Relaxed structures from a DFT study of Re on Si's site in Si (Fd-3m)

They can include metastable forms and reference structures, such as a clean host or a free molecule. Learned potentials proposed many of the starting structures, and made any amorphous part.

A periodic cell (ReSi53, charge +1, atomic moments summing to 1.7 μB), relaxed in r2SCAN:
54
Lattice="8.1665 -8.1665 0 8.1665 0 8.1665 0 -8.1665 8.1665" pbc="T T T"
Si 7.43 -6.045 2.103
Si 4.773 -3.393 2.064
Si 2.119 -0.739 2.104
Si 8.83 -10.223 3.432
Si 6.11 -7.498 3.432
Si 3.404 -4.761 3.414
Si 7.497 -8.834 4.776
Si 4.761 -6.108 4.783
Si 10.213 -6.121 4.78
Si 2.058 -3.405 4.784
Si 7.49 -3.383 4.78
Si 4.783 -0.677 4.78
Si 8.828 -12.923 6.131
Si 6.131 -10.198 6.126
Si 11.576 -10.195 6.137
Si 3.407 -7.498 6.131
Si 8.854 -7.478 6.141
Si 6.137 -4.756 6.137
Si 7.498 -11.543 7.484
Si 4.786 -8.831 7.485
Si 10.215 -8.838 7.491
Si 2.028 -6.133 7.478
Si 7.495 -6.116 7.492
Si 12.924 -6.123 7.487
Si 4.772 -3.394 7.476
Si 10.212 -3.412 7.486
Si 7.51 -0.661 7.466
Si 6.114 -12.902 8.814
Si 11.576 -12.922 8.849
Si 3.43 -10.219 8.813
Si 14.3 -10.199 8.849
Si 8.856 -10.195 8.858
Si 6.137 -7.476 8.857
Si 11.572 -7.48 8.858
Si 8.853 -4.759 8.859
Re 8.847 -15.653 8.966
Si 10.224 -11.554 10.201
Si 7.497 -8.835 10.211
Si 12.939 -8.84 10.202
Si 4.776 -6.111 10.2
Si 10.214 -6.118 10.212
Si 7.49 -3.396 10.202
Si 11.601 -15.616 11.597
Si 8.888 -12.899 11.596
Si 14.294 -12.916 11.568
Si 6.141 -10.192 11.58
Si 11.585 -10.201 11.568
Si 8.855 -7.477 11.576
Si 12.938 -11.561 12.929
Si 10.223 -8.839 12.917
Si 7.491 -6.111 12.917
Si 14.301 -15.616 14.294
Si 11.579 -12.924 14.295
Si 8.889 -10.2 14.293

A periodic cell (ReSi53, charge -1), relaxed in r2SCAN:
54
Lattice="8.1665 -8.1665 0 8.1665 0 8.1665 0 -8.1665 8.1665" pbc="T T T"
Si 7.519 -6.146 2.042
Si 4.772 -3.393 2.027
Si 2.023 -0.642 2.044
Si 8.853 -10.193 3.416
Si 6.136 -7.478 3.416
Si 3.415 -4.75 3.414
Si 7.493 -8.838 4.773
Si 4.768 -6.123 4.769
Si 10.217 -6.116 4.775
Si 2.042 -3.397 4.772
Si 7.506 -3.39 4.769
Si 4.778 -0.661 4.769
Si 8.858 -12.924 6.143
Si 6.133 -10.198 6.137
Si 11.579 -10.198 6.128
Si 3.41 -7.473 6.141
Si 8.855 -7.477 6.141
Si 6.134 -4.754 6.127
Si 7.493 -11.563 7.489
Si 4.769 -8.838 7.488
Si 10.219 -8.841 7.496
Si 2.048 -6.12 7.507
Si 7.491 -6.113 7.496
Si 12.941 -6.116 7.491
Si 4.772 -3.394 7.479
Si 10.218 -3.392 7.492
Si 7.502 -0.665 7.514
Re 8.858 -15.643 8.849
Si 11.582 -12.916 8.837
Si 14.295 -10.206 8.837
Si 6.144 -12.933 8.858
Si 3.398 -10.186 8.858
Si 8.854 -10.205 8.863
Si 6.127 -7.478 8.863
Si 11.583 -7.477 8.863
Si 8.855 -4.75 8.863
Si 10.222 -11.57 10.211
Si 7.495 -8.837 10.22
Si 12.949 -8.843 10.211
Si 4.762 -6.11 10.211
Si 10.216 -6.117 10.22
Si 7.49 -3.384 10.212
Si 11.572 -15.639 11.583
Si 8.86 -12.931 11.58
Si 14.302 -12.923 11.575
Si 6.129 -10.204 11.581
Si 11.576 -10.198 11.575
Si 8.855 -7.477 11.594
Si 12.938 -11.562 12.934
Si 10.223 -8.842 12.942
Si 7.49 -6.111 12.943
Si 14.303 -15.645 14.311
Si 11.576 -12.923 14.307
Si 8.856 -10.198 14.31

A periodic cell (ReSi53, charge -3), relaxed in r2SCAN:
54
Lattice="8.1665 -8.1665 0 8.1665 0 8.1665 0 -8.1665 8.1665" pbc="T T T"
Si 7.619 -6.302 1.905
Si 1.866 -0.535 1.903
Si 4.755 -3.409 2.006
Si 8.868 -10.156 3.353
Si 6.174 -7.466 3.355
Si 3.405 -4.76 3.418
Si 7.47 -8.863 4.74
Si 4.795 -6.146 4.725
Si 2.017 -3.372 4.726
Si 10.197 -6.135 4.755
Si 7.495 -3.418 4.775
Si 4.746 -0.673 4.774
Si 8.851 -12.895 6.098
Si 6.118 -10.217 6.144
Si 11.565 -10.236 6.137
Si 3.444 -7.483 6.094
Si 8.83 -7.503 6.129
Si 6.099 -4.769 6.137
Si 2.301 -5.878 7.299
Si 7.471 -11.597 7.489
Si 4.738 -8.863 7.487
Si 10.2 -8.862 7.494
Si 7.472 -6.134 7.495
Si 12.931 -6.132 7.488
Si 4.777 -3.392 7.518
Si 10.2 -3.398 7.488
Si 7.551 -0.605 7.657
Re 9.042 -15.449 8.563
Si 14.306 -10.192 8.825
Si 6.155 -12.984 8.883
Si 11.606 -12.896 8.89
Si 3.347 -10.173 8.883
Si 8.835 -10.232 8.864
Si 6.103 -7.5 8.864
Si 11.567 -7.498 8.865
Si 8.835 -4.765 8.865
Si 10.188 -11.598 10.235
Si 7.468 -8.866 10.228
Si 12.94 -8.866 10.22
Si 4.738 -6.146 10.236
Si 10.199 -6.134 10.226
Si 7.468 -3.391 10.219
Si 8.793 -12.991 11.548
Si 11.51 -15.704 11.551
Si 14.286 -12.955 11.588
Si 6.098 -10.234 11.596
Si 11.543 -10.215 11.588
Si 8.834 -7.5 11.602
Si 12.916 -11.584 12.941
Si 10.193 -8.865 12.97
Si 7.468 -6.142 12.97
Si 14.299 -15.702 14.348
Si 11.547 -12.95 14.307
Si 8.795 -10.195 14.35

A periodic cell (ReSi53, charge -2, atomic moments summing to 0.4 μB), relaxed in r2SCAN:
54
Lattice="8.1665 -8.1665 0 8.1665 0 8.1665 0 -8.1665 8.1665" pbc="T T T"
Si 7.565 -6.213 2.001
Si 4.769 -3.389 2.01
Si 1.947 -0.582 1.995
Si 8.865 -10.172 3.396
Si 6.146 -7.459 3.4
Si 3.416 -4.74 3.417
Si 7.486 -8.839 4.759
Si 4.774 -6.119 4.759
Si 10.216 -6.111 4.763
Si 2.036 -3.383 4.759
Si 7.509 -3.39 4.77
Si 4.767 -0.655 4.766
Si 8.874 -12.907 6.142
Si 6.133 -10.193 6.145
Si 11.578 -10.201 6.128
Si 3.423 -7.452 6.141
Si 8.85 -7.477 6.133
Si 6.125 -4.748 6.13
Si 7.491 -11.568 7.494
Si 4.76 -8.836 7.494
Si 10.216 -8.838 7.494
Si 7.489 -6.111 7.494
Si 12.943 -6.112 7.491
Si 2.13 -6.037 7.491
Si 4.77 -3.389 7.491
Si 10.212 -3.38 7.495
Si 7.464 -0.685 7.573
Re 8.889 -15.594 8.72
Si 6.159 -12.953 8.874
Si 11.604 -12.892 8.862
Si 3.372 -10.162 8.877
Si 8.852 -10.202 8.868
Si 14.275 -10.216 8.853
Si 6.124 -7.474 8.868
Si 11.578 -7.474 8.867
Si 8.849 -4.746 8.867
Si 10.212 -11.57 10.225
Si 7.49 -8.836 10.229
Si 12.946 -8.838 10.221
Si 4.757 -6.115 10.226
Si 10.212 -6.112 10.227
Si 7.487 -3.378 10.222
Si 11.547 -15.661 11.565
Si 8.832 -12.947 11.564
Si 14.304 -12.928 11.588
Si 6.12 -10.207 11.587
Si 11.562 -10.188 11.589
Si 8.85 -7.473 11.607
Si 12.934 -11.558 12.939
Si 10.212 -8.834 12.971
Si 7.488 -6.112 12.97
Si 14.298 -15.666 14.328
Si 11.567 -12.921 14.31
Si 8.826 -10.187 14.333

A periodic cell (ReSi127, atomic moments summing to 0.8 μB), relaxed in r2SCAN:
128
Lattice="10.8887 -10.8887 0 10.8887 0 10.8887 0 -10.8887 10.8887" pbc="T T T"
Si 10.184 -8.823 2.044
Si 7.486 -6.124 2.042
Si 4.763 -3.404 2.042
Si 2.063 -0.706 2.046
Si 11.57 -12.941 3.417
Si 8.843 -10.213 3.415
Si 6.126 -7.487 3.404
Si 3.403 -4.767 3.405
Si 10.213 -11.57 4.768
Si 7.485 -8.844 4.771
Si 12.926 -8.846 4.768
Si 4.765 -6.126 4.765
Si 10.205 -6.116 4.772
Si 2.046 -3.411 4.774
Si 7.484 -3.401 4.764
Si 4.766 -0.683 4.77
Si 11.567 -15.655 6.127
Si 8.849 -12.93 6.123
Si 14.294 -12.933 6.131
Si 6.126 -10.21 6.126
Si 11.569 -10.208 6.13
Si 3.402 -7.488 6.125
Si 8.846 -7.482 6.131
Si 6.125 -4.764 6.126
Si 10.207 -14.291 7.484
Si 7.488 -11.571 7.484
Si 12.932 -11.57 7.487
Si 4.765 -8.849 7.48
Si 10.208 -8.845 7.487
Si 15.651 -8.846 7.483
Si 2.041 -6.124 7.48
Si 7.483 -6.122 7.49
Si 12.931 -6.125 7.483
Si 4.768 -3.406 7.491
Si 10.209 -3.403 7.479
Si 7.485 -0.679 7.479
Si 11.567 -18.373 8.841
Si 8.845 -15.651 8.845
Si 14.289 -15.657 8.848
Si 6.127 -12.931 8.845
Si 11.568 -12.931 8.848
Si 17.019 -12.928 8.849
Si 3.405 -10.216 8.838
Si 8.847 -10.209 8.847
Si 14.292 -10.208 8.848
Si 6.12 -7.489 8.848
Si 11.571 -7.485 8.848
Si 8.85 -4.76 8.848
Si 10.214 -17.007 10.198
Si 7.486 -14.291 10.206
Si 12.93 -14.292 10.206
Si 4.77 -11.565 10.2
Si 10.207 -11.57 10.207
Si 15.654 -11.569 10.206
Si 2.04 -8.855 10.205
Si 18.368 -8.851 10.2
Si 7.485 -8.847 10.206
Si 12.932 -8.846 10.207
Si 4.761 -6.127 10.209
Si 10.209 -6.124 10.206
Si 15.652 -6.125 10.206
Si 7.49 -3.4 10.209
Si 12.924 -3.41 10.198
Si 10.209 -0.673 10.202
Si 8.839 -18.365 11.541
Si 3.409 -12.94 11.541
Re 11.568 -21.098 11.599
Si 14.29 -18.374 11.581
Si 6.124 -15.653 11.566
Si 11.571 -15.653 11.569
Si 17.014 -15.652 11.57
Si 8.846 -12.931 11.571
Si 14.292 -12.93 11.568
Si 19.738 -12.931 11.581
Si 6.122 -10.207 11.569
Si 11.569 -10.208 11.568
Si 17.015 -10.21 11.57
Si 8.847 -7.486 11.568
Si 14.293 -7.485 11.57
Si 11.567 -4.764 11.57
Si 12.928 -17.012 12.933
Si 10.209 -14.292 12.927
Si 15.653 -14.29 12.929
Si 7.483 -11.569 12.927
Si 12.931 -11.569 12.927
Si 18.375 -11.567 12.932
Si 4.764 -8.848 12.932
Si 10.207 -8.847 12.927
Si 15.655 -8.847 12.927
Si 7.487 -6.125 12.929
Si 12.93 -6.124 12.927
Si 10.212 -3.404 12.933
Si 14.294 -21.09 14.302
Si 11.57 -18.366 14.304
Si 17.014 -18.375 14.29
Si 14.291 -15.652 14.29
Si 19.736 -15.653 14.291
Si 8.847 -15.65 14.292
Si 6.124 -12.929 14.292
Si 11.569 -12.93 14.289
Si 17.014 -12.93 14.291
Si 8.846 -10.209 14.289
Si 14.292 -10.207 14.289
Si 11.57 -7.486 14.289
Si 15.652 -17.014 15.648
Si 12.93 -14.29 15.649
Si 18.376 -14.291 15.649
Si 10.209 -11.568 15.649
Si 15.654 -11.567 15.649
Si 7.486 -8.848 15.649
Si 12.93 -8.848 15.649
Si 10.209 -6.125 15.65
Si 17.012 -21.094 17.013
Si 14.29 -18.375 17.012
Si 19.735 -18.374 17.01
Si 11.572 -15.651 17.014
Si 17.013 -15.653 17.011
Si 8.847 -12.929 17.012
Si 14.293 -12.93 17.01
Si 11.569 -10.208 17.012
Si 18.375 -17.014 18.371
Si 15.652 -14.291 18.371
Si 12.931 -11.572 18.367
Si 10.208 -8.843 18.367
Si 19.733 -21.088 19.726
Si 17.011 -18.374 19.734
Si 14.293 -15.655 19.734
Si 11.572 -12.932 19.728

A periodic cell (ReSi127, charge +1, atomic moments summing to 1.6 μB), relaxed in r2SCAN:
128
Lattice="10.8887 -10.8887 0 10.8887 0 10.8887 0 -10.8887 10.8887" pbc="T T T"
Si 10.182 -8.822 2.068
Si 7.48 -6.117 2.051
Si 4.772 -3.409 2.052
Si 2.07 -0.708 2.073
Si 11.552 -12.946 3.42
Si 8.832 -10.224 3.419
Si 6.121 -7.488 3.401
Si 3.4 -4.768 3.401
Si 10.209 -11.568 4.774
Si 7.477 -8.838 4.774
Si 12.93 -8.846 4.773
Si 4.765 -6.123 4.765
Si 10.201 -6.115 4.773
Si 2.05 -3.412 4.775
Si 7.486 -3.403 4.765
Si 4.774 -0.689 4.774
Si 11.561 -15.656 6.129
Si 8.845 -12.931 6.126
Si 14.289 -12.927 6.131
Si 6.121 -10.216 6.129
Si 11.57 -10.207 6.128
Si 3.4 -7.487 6.119
Si 8.851 -7.488 6.13
Si 6.125 -4.763 6.124
Si 10.208 -14.289 7.488
Si 7.488 -11.569 7.487
Si 12.929 -11.566 7.49
Si 4.767 -8.835 7.484
Si 10.211 -8.848 7.49
Si 15.652 -8.846 7.487
Si 2.052 -6.121 7.484
Si 7.486 -6.123 7.484
Si 12.932 -6.126 7.487
Si 4.766 -3.403 7.484
Si 10.198 -3.405 7.483
Si 7.483 -0.691 7.483
Si 11.547 -18.36 8.834
Si 8.844 -15.649 8.844
Si 14.29 -15.646 8.85
Si 6.127 -12.932 8.844
Si 11.568 -12.929 8.848
Si 3.416 -10.229 8.834
Si 8.848 -10.208 8.847
Si 14.291 -10.205 8.848
Si 6.132 -7.486 8.85
Si 11.572 -7.486 8.847
Si 8.85 -4.769 8.85
Si 17.008 -12.927 8.85
Si 10.205 -17.004 10.21
Si 7.487 -14.289 10.207
Si 12.927 -14.289 10.211
Si 4.773 -11.572 10.21
Si 10.21 -11.567 10.208
Si 15.65 -11.564 10.211
Si 2.068 -8.819 10.181
Si 7.489 -8.85 10.211
Si 12.93 -8.848 10.209
Si 18.367 -8.843 10.208
Si 4.769 -6.12 10.199
Si 10.213 -6.127 10.21
Si 15.652 -6.125 10.207
Si 7.481 -3.408 10.199
Si 12.934 -3.41 10.208
Si 10.181 -0.706 10.183
Re 11.574 -21.099 11.569
Si 8.835 -18.361 11.555
Si 14.307 -18.358 11.594
Si 6.125 -15.652 11.562
Si 17.013 -15.652 11.578
Si 11.565 -15.648 11.571
Si 3.416 -12.943 11.555
Si 8.848 -12.928 11.566
Si 14.291 -12.929 11.568
Si 19.721 -12.945 11.593
Si 6.129 -10.212 11.571
Si 11.57 -10.208 11.569
Si 17.01 -10.203 11.569
Si 8.849 -7.486 11.568
Si 14.291 -7.486 11.566
Si 11.574 -4.767 11.569
Si 12.928 -17.002 12.933
Si 10.208 -14.285 12.93
Si 15.651 -14.288 12.929
Si 7.492 -11.569 12.93
Si 12.931 -11.568 12.928
Si 18.364 -11.565 12.931
Si 4.775 -8.849 12.932
Si 10.209 -8.847 12.928
Si 15.648 -8.846 12.93
Si 7.489 -6.127 12.929
Si 12.931 -6.129 12.93
Si 10.212 -3.414 12.931
Si 14.307 -21.079 14.308
Si 11.585 -18.36 14.306
Si 17.016 -18.37 14.293
Si 19.733 -15.653 14.292
Si 8.85 -15.648 14.29
Si 14.296 -15.65 14.293
Si 6.13 -12.927 14.29
Si 11.572 -12.928 14.289
Si 17.013 -12.933 14.292
Si 8.849 -10.205 14.289
Si 14.291 -10.209 14.29
Si 11.568 -7.486 14.29
Si 12.931 -14.29 15.65
Si 10.21 -11.567 15.647
Si 15.652 -11.569 15.649
Si 7.487 -8.846 15.649
Si 12.929 -8.848 15.649
Si 10.208 -6.125 15.649
Si 15.653 -17.013 15.653
Si 18.375 -14.291 15.652
Si 17.018 -21.088 17.016
Si 14.294 -18.372 17.015
Si 19.732 -18.37 17.009
Si 17.014 -15.652 17.012
Si 11.578 -15.648 17.017
Si 8.851 -12.927 17.008
Si 14.296 -12.933 17.009
Si 11.569 -10.208 17.009
Si 18.375 -17.012 18.373
Si 15.653 -14.291 18.374
Si 12.932 -11.571 18.363
Si 10.206 -8.845 18.362
Si 19.723 -21.075 19.722
Si 17.012 -18.371 19.732
Si 14.295 -15.654 19.733
Si 11.589 -12.942 19.723

A periodic cell (ReSi127, charge -1), relaxed in r2SCAN:
128
Lattice="10.8887 -10.8887 0 10.8887 0 10.8887 0 -10.8887 10.8887" pbc="T T T"
Si 10.218 -8.854 2.029
Si 7.482 -6.121 2.037
Si 4.769 -3.407 2.038
Si 2.035 -0.673 2.029
Si 11.571 -12.927 3.399
Si 8.85 -10.205 3.4
Si 6.128 -7.487 3.403
Si 3.402 -4.76 3.402
Si 10.208 -11.569 4.758
Si 7.486 -8.854 4.762
Si 12.931 -8.846 4.758
Si 4.765 -6.124 4.762
Si 10.214 -6.123 4.764
Si 2.034 -3.403 4.763
Si 7.486 -3.403 4.763
Si 4.766 -0.674 4.764
Si 11.569 -15.651 6.123
Si 8.85 -12.927 6.121
Si 14.289 -12.928 6.119
Si 6.127 -10.208 6.123
Si 11.569 -10.207 6.118
Si 3.405 -7.483 6.128
Si 8.85 -7.489 6.119
Si 6.125 -4.764 6.126
Si 10.204 -14.293 7.485
Si 7.485 -11.574 7.485
Si 12.928 -11.568 7.484
Si 4.768 -8.852 7.482
Si 10.21 -8.849 7.485
Si 15.654 -8.843 7.485
Si 2.037 -6.121 7.482
Si 7.49 -6.127 7.483
Si 12.935 -6.123 7.485
Si 4.761 -3.4 7.483
Si 10.213 -3.407 7.482
Si 7.482 -0.676 7.483
Si 11.575 -18.374 8.845
Si 14.294 -15.656 8.845
Si 11.57 -12.933 8.846
Si 17.017 -12.933 8.846
Si 3.404 -10.203 8.844
Si 8.844 -10.207 8.846
Si 14.294 -10.209 8.845
Si 6.122 -7.483 8.845
Si 11.569 -7.483 8.845
Si 8.845 -4.76 8.846
Si 8.852 -15.658 8.851
Si 6.119 -12.926 8.851
Si 10.211 -17.022 10.209
Si 7.485 -14.292 10.202
Si 12.931 -14.296 10.208
Si 4.756 -11.567 10.209
Si 10.208 -11.57 10.205
Si 15.657 -11.569 10.208
Si 2.029 -8.861 10.218
Si 7.482 -8.846 10.208
Si 12.932 -8.846 10.205
Si 18.382 -8.848 10.208
Si 4.763 -6.126 10.216
Si 10.209 -6.121 10.208
Si 15.653 -6.124 10.203
Si 7.488 -3.401 10.217
Si 12.929 -3.395 10.208
Si 10.222 -0.668 10.216
Re 11.569 -21.099 11.576
Si 8.844 -18.371 11.573
Si 14.287 -18.378 11.567
Si 6.125 -15.652 11.567
Si 11.567 -15.656 11.569
Si 17.014 -15.652 11.567
Si 3.407 -12.934 11.572
Si 8.846 -12.932 11.567
Si 14.294 -12.932 11.567
Si 19.74 -12.925 11.567
Si 6.122 -10.21 11.569
Si 11.569 -10.208 11.566
Si 17.018 -10.206 11.569
Si 8.845 -7.483 11.567
Si 14.293 -7.485 11.568
Si 11.571 -4.76 11.569
Si 12.928 -17.019 12.929
Si 10.209 -14.291 12.931
Si 15.654 -14.293 12.933
Si 7.486 -11.569 12.93
Si 12.932 -11.57 12.928
Si 18.379 -11.567 12.929
Si 4.759 -8.849 12.928
Si 10.207 -8.846 12.929
Si 15.653 -8.848 12.931
Si 7.485 -6.124 12.933
Si 12.93 -6.125 12.931
Si 10.21 -3.398 12.928
Si 14.291 -21.099 14.29
Si 11.567 -18.375 14.29
Si 17.01 -18.379 14.286
Si 8.848 -15.655 14.291
Si 14.287 -15.656 14.286
Si 19.74 -15.648 14.286
Si 6.123 -12.93 14.291
Si 11.571 -12.93 14.293
Si 17.018 -12.927 14.287
Si 8.847 -10.207 14.293
Si 14.292 -10.209 14.293
Si 11.568 -7.486 14.293
Si 15.652 -17.014 15.65
Si 12.935 -14.292 15.653
Si 18.375 -14.291 15.651
Si 10.208 -11.57 15.655
Si 15.654 -11.573 15.653
Si 7.485 -8.843 15.653
Si 12.932 -8.846 15.655
Si 10.205 -6.124 15.653
Si 17.013 -21.096 17.012
Si 14.289 -18.377 17.009
Si 19.742 -18.38 17.018
Si 11.57 -15.654 17.012
Si 17.013 -15.653 17.014
Si 8.846 -12.932 17.017
Si 14.286 -12.924 17.018
Si 11.569 -10.208 17.015
Si 18.377 -17.016 18.374
Si 15.651 -14.289 18.374
Si 12.928 -11.566 18.381
Si 10.211 -8.85 18.381
Si 19.735 -21.101 19.734
Si 17.019 -18.379 19.739
Si 14.288 -15.647 19.739
Si 11.565 -12.931 19.732

A periodic cell (ReSi127, atomic moments summing to 0.9 μB), relaxed in r2SCAN:
128
Lattice="10.8887 -10.8887 0 10.8887 0 10.8887 0 -10.8887 10.8887" pbc="T T T"
Si 10.208 -8.844 2.038
Si 7.482 -6.121 2.042
Si 4.767 -3.407 2.042
Si 2.048 -0.691 2.054
Si 11.562 -12.941 3.414
Si 8.841 -10.209 3.408
Si 6.128 -7.489 3.401
Si 3.401 -4.763 3.402
Si 10.209 -11.565 4.763
Si 7.482 -8.847 4.772
Si 12.928 -8.85 4.762
Si 4.767 -6.124 4.759
Si 10.207 -6.12 4.771
Si 2.043 -3.409 4.773
Si 7.483 -3.404 4.76
Si 4.77 -0.682 4.773
Si 11.566 -15.657 6.128
Si 8.849 -12.928 6.121
Si 14.291 -12.929 6.129
Si 6.122 -10.211 6.127
Si 11.569 -10.208 6.125
Si 3.404 -7.486 6.119
Si 8.848 -7.486 6.128
Si 6.124 -4.764 6.123
Si 10.207 -14.291 7.484
Si 7.487 -11.571 7.484
Si 12.929 -11.568 7.488
Si 4.765 -8.842 7.483
Si 10.21 -8.848 7.488
Si 15.65 -8.845 7.483
Si 2.047 -6.124 7.483
Si 7.485 -6.124 7.486
Si 12.932 -6.126 7.483
Si 4.766 -3.403 7.487
Si 10.203 -3.403 7.483
Si 7.483 -0.684 7.481
Si 11.559 -18.367 8.836
Si 8.85 -15.654 8.845
Si 14.292 -15.651 8.848
Si 6.125 -12.929 8.845
Si 11.569 -12.932 8.847
Si 17.014 -12.929 8.849
Si 3.407 -10.213 8.84
Si 8.845 -10.208 8.847
Si 14.294 -10.207 8.847
Si 6.125 -7.486 8.849
Si 11.57 -7.484 8.847
Si 8.847 -4.765 8.849
Si 10.206 -17.014 10.209
Si 7.486 -14.292 10.203
Si 12.929 -14.293 10.21
Si 4.763 -11.571 10.206
Si 10.209 -11.569 10.207
Si 15.655 -11.566 10.21
Si 2.044 -8.836 10.202
Si 7.484 -8.85 10.21
Si 12.931 -8.848 10.207
Si 18.374 -8.845 10.206
Si 4.766 -6.123 10.208
Si 10.211 -6.124 10.21
Si 15.652 -6.124 10.203
Si 7.485 -3.404 10.208
Si 12.931 -3.401 10.208
Si 10.199 -0.685 10.203
Re 11.579 -21.106 11.564
Si 8.842 -18.371 11.563
Si 14.298 -18.369 11.583
Si 6.124 -15.652 11.563
Si 11.564 -15.653 11.569
Si 17.014 -15.652 11.573
Si 3.408 -12.934 11.563
Si 8.846 -12.931 11.565
Si 14.293 -12.931 11.567
Si 19.729 -12.935 11.584
Si 6.122 -10.213 11.569
Si 11.569 -10.208 11.568
Si 17.016 -10.204 11.569
Si 8.845 -7.485 11.567
Si 14.293 -7.485 11.566
Si 11.573 -4.764 11.569
Si 12.927 -17.011 12.93
Si 10.206 -14.289 12.93
Si 15.652 -14.291 12.931
Si 7.487 -11.571 12.929
Si 12.932 -11.57 12.928
Si 18.372 -11.565 12.933
Si 4.768 -8.85 12.932
Si 10.207 -8.846 12.928
Si 15.652 -8.846 12.93
Si 7.486 -6.126 12.931
Si 12.932 -6.127 12.93
Si 10.211 -3.407 12.93
Si 14.301 -21.092 14.3
Si 11.573 -18.367 14.298
Si 17.013 -18.375 14.29
Si 8.848 -15.653 14.29
Si 14.291 -15.654 14.288
Si 19.736 -15.651 14.289
Si 6.122 -12.928 14.29
Si 11.571 -12.931 14.29
Si 17.015 -12.931 14.289
Si 8.845 -10.206 14.289
Si 14.293 -10.21 14.29
Si 11.568 -7.486 14.29
Si 10.208 -11.569 15.647
Si 12.931 -8.848 15.648
Si 15.652 -17.013 15.651
Si 12.933 -14.292 15.65
Si 18.375 -14.291 15.651
Si 15.654 -11.572 15.651
Si 7.486 -8.845 15.651
Si 10.206 -6.124 15.651
Si 17.016 -21.093 17.015
Si 14.289 -18.376 17.008
Si 19.736 -18.375 17.012
Si 17.014 -15.653 17.012
Si 11.572 -15.648 17.015
Si 8.846 -12.93 17.007
Si 14.291 -12.93 17.013
Si 11.569 -10.209 17.009
Si 18.375 -17.014 18.374
Si 15.652 -14.291 18.373
Si 12.931 -11.568 18.37
Si 10.207 -8.849 18.369
Si 19.728 -21.09 19.726
Si 17.013 -18.376 19.733
Si 14.288 -15.65 19.734
Si 11.576 -12.935 19.727

A periodic cell (ReSi53, charge +1, net moment 2 μB), relaxed in HSE06:
54
Lattice="8.1665 -8.1665 0 8.1665 0 8.1665 0 -8.1665 8.1665" pbc="T T T"
Si 7.43 -6.045 2.103
Si 4.773 -3.393 2.064
Si 2.119 -0.739 2.104
Si 8.83 -10.223 3.432
Si 6.11 -7.498 3.432
Si 3.404 -4.761 3.414
Si 7.497 -8.834 4.776
Si 4.761 -6.108 4.783
Si 10.213 -6.121 4.78
Si 2.058 -3.405 4.784
Si 7.49 -3.383 4.78
Si 4.783 -0.677 4.78
Si 8.828 -12.923 6.131
Si 6.131 -10.198 6.126
Si 11.576 -10.195 6.137
Si 3.407 -7.498 6.131
Si 8.854 -7.478 6.141
Si 6.137 -4.756 6.137
Si 7.498 -11.543 7.484
Si 4.786 -8.831 7.485
Si 10.215 -8.838 7.491
Si 2.028 -6.133 7.478
Si 7.495 -6.116 7.492
Si 12.924 -6.123 7.487
Si 4.772 -3.394 7.476
Si 10.212 -3.412 7.486
Si 7.51 -0.661 7.466
Si 6.114 -12.902 8.814
Si 11.576 -12.922 8.849
Si 3.43 -10.219 8.813
Si 14.3 -10.199 8.849
Si 8.856 -10.195 8.858
Si 6.137 -7.476 8.857
Si 11.572 -7.48 8.858
Si 8.853 -4.759 8.859
Re 8.847 -15.653 8.966
Si 10.224 -11.554 10.201
Si 7.497 -8.835 10.211
Si 12.939 -8.84 10.202
Si 4.776 -6.111 10.2
Si 10.214 -6.118 10.212
Si 7.49 -3.396 10.202
Si 11.601 -15.616 11.597
Si 8.888 -12.899 11.596
Si 14.294 -12.916 11.568
Si 6.141 -10.192 11.58
Si 11.585 -10.201 11.568
Si 8.855 -7.477 11.576
Si 12.938 -11.561 12.929
Si 10.223 -8.839 12.917
Si 7.491 -6.111 12.917
Si 14.301 -15.616 14.294
Si 11.579 -12.924 14.295
Si 8.889 -10.2 14.293

A periodic cell (ReSi53, net moment 1 μB), relaxed in HSE06:
54
Lattice="8.1665 -8.1665 0 8.1665 0 8.1665 0 -8.1665 8.1665" pbc="T T T"
Si 7.455 -6.073 2.065
Si 4.772 -3.394 2.052
Si 2.088 -0.718 2.069
Si 8.854 -10.22 3.433
Si 6.125 -7.483 3.428
Si 3.409 -4.76 3.414
Si 7.502 -8.837 4.77
Si 4.769 -6.113 4.779
Si 10.21 -6.117 4.77
Si 2.055 -3.409 4.786
Si 7.491 -3.381 4.782
Si 4.776 -0.673 4.777
Si 8.848 -12.931 6.135
Si 6.138 -10.197 6.128
Si 11.577 -10.199 6.139
Si 3.412 -7.486 6.128
Si 8.856 -7.477 6.14
Si 6.135 -4.754 6.139
Si 7.501 -11.554 7.481
Si 4.781 -8.833 7.481
Si 10.217 -8.839 7.496
Si 2.034 -6.144 7.49
Si 7.495 -6.115 7.495
Si 12.928 -6.119 7.482
Si 4.775 -3.391 7.486
Si 10.21 -3.401 7.482
Si 7.51 -0.643 7.484
Si 6.119 -12.908 8.822
Si 3.424 -10.213 8.822
Re 8.854 -15.648 8.94
Si 11.575 -12.921 8.852
Si 8.855 -10.201 8.859
Si 14.306 -10.196 8.855
Si 6.13 -7.476 8.858
Si 11.58 -7.478 8.859
Si 8.856 -4.753 8.859
Si 10.218 -11.561 10.212
Si 7.495 -8.835 10.212
Si 12.944 -8.837 10.212
Si 4.768 -6.114 10.211
Si 10.215 -6.118 10.212
Si 7.496 -3.391 10.213
Si 11.585 -15.634 11.591
Si 8.86 -12.905 11.594
Si 14.297 -12.919 11.572
Si 6.135 -10.194 11.579
Si 11.582 -10.2 11.571
Si 8.855 -7.477 11.58
Si 12.939 -11.559 12.932
Si 10.223 -8.841 12.926
Si 7.49 -6.11 12.926
Si 14.297 -15.63 14.293
Si 11.573 -12.922 14.294
Si 8.865 -10.192 14.298
